Relaxed structures: CdZnIn4O8

In CdZnIn4O8, every In atom was replaced by Al or Sc. Each began in the structure of CdZnIn4O8, and the atoms and the lattice relaxed within its symmetry.

CdZnIn4O8 (F-43m), relaxed in r2SCAN (our DFT code):
{"group": "F-43m", "cell": {"a": 9.07}, "sites": [["Cd", "4b", 0, 0, 0.5], ["In", "16e", 0.1247, 0.1247, 0.1247], ["O", "16e", 0.1185, 0.1185, 0.8815], ["O", "16e", 0.1379, 0.1379, 0.3621], ["Zn", "4d", 0.25, 0.25, 0.75]]}

CdZnIn4O8 (F-43m), relaxed in LDA (CP2K):
{"group": "F-43m", "cell": {"a": 9.018}, "sites": [["Cd", "4b", 0, 0, 0.5], ["In", "16e", 0.1245, 0.1245, 0.1245], ["O", "16e", 0.1192, 0.1192, 0.8808], ["O", "16e", 0.1377, 0.1377, 0.3623], ["Zn", "4d", 0.25, 0.25, 0.75]]}

CdZnAl4O8 (F-43m), relaxed in r2SCAN (our DFT code):
{"group": "F-43m", "cell": {"a": 8.237}, "sites": [["Al", "16e", 0.1256, 0.1256, 0.1256], ["Cd", "4b", 0, 0, 0.5], ["O", "16e", 0.1104, 0.1104, 0.8896], ["O", "16e", 0.145, 0.145, 0.355], ["Zn", "4d", 0.25, 0.25, 0.75]]}

CdZnAl4O8 (F-43m), relaxed in LDA (CP2K):
{"group": "F-43m", "cell": {"a": 8.176}, "sites": [["Al", "16e", 0.1255, 0.1255, 0.1255], ["Cd", "4b", 0, 0, 0.5], ["O", "16e", 0.1105, 0.1105, 0.8895], ["O", "16e", 0.1452, 0.1452, 0.3548], ["Zn", "4d", 0.25, 0.25, 0.75]]}

CdZnSc4O8 (F-43m), relaxed in r2SCAN (our DFT code):
{"group": "F-43m", "cell": {"a": 8.868}, "sites": [["Cd", "4b", 0, 0, 0.5], ["O", "16e", 0.1162, 0.1162, 0.8838], ["O", "16e", 0.1406, 0.1406, 0.3594], ["Sc", "16e", 0.1252, 0.1252, 0.1252], ["Zn", "4d", 0.25, 0.25, 0.75]]}

CdZnSc4O8 (F-43m), relaxed in LDA (CP2K):
{"group": "F-43m", "cell": {"a": 8.759}, "sites": [["Cd", "4b", 0, 0, 0.5], ["O", "16e", 0.1162, 0.1162, 0.8838], ["O", "16e", 0.141, 0.141, 0.359], ["Sc", "16e", 0.125, 0.125, 0.125], ["Zn", "4d", 0.25, 0.25, 0.75]]}

CdZnSc4O8 (F-43m), held on the lattice of CdZnIn4O8, relaxed in r2SCAN (our DFT code):
{"group": "F-43m", "cell": {"a": 9.07}, "sites": [["Cd", "4b", 0, 0, 0.5], ["O", "16e", 0.1148, 0.1148, 0.8852], ["O", "16e", 0.1414, 0.1414, 0.3586], ["Sc", "16e", 0.1254, 0.1254, 0.1254], ["Zn", "4d", 0.25, 0.25, 0.75]]}

CdZnSc4O8 (F-43m), held on the lattice of CdZnIn4O8, relaxed in LDA (CP2K):
{"group": "F-43m", "cell": {"a": 9.018}, "sites": [["Cd", "4b", 0, 0, 0.5], ["O", "16e", 0.1143, 0.1143, 0.8857], ["O", "16e", 0.1421, 0.1421, 0.3579], ["Sc", "16e", 0.1253, 0.1253, 0.1253], ["Zn", "4d", 0.25, 0.25, 0.75]]}
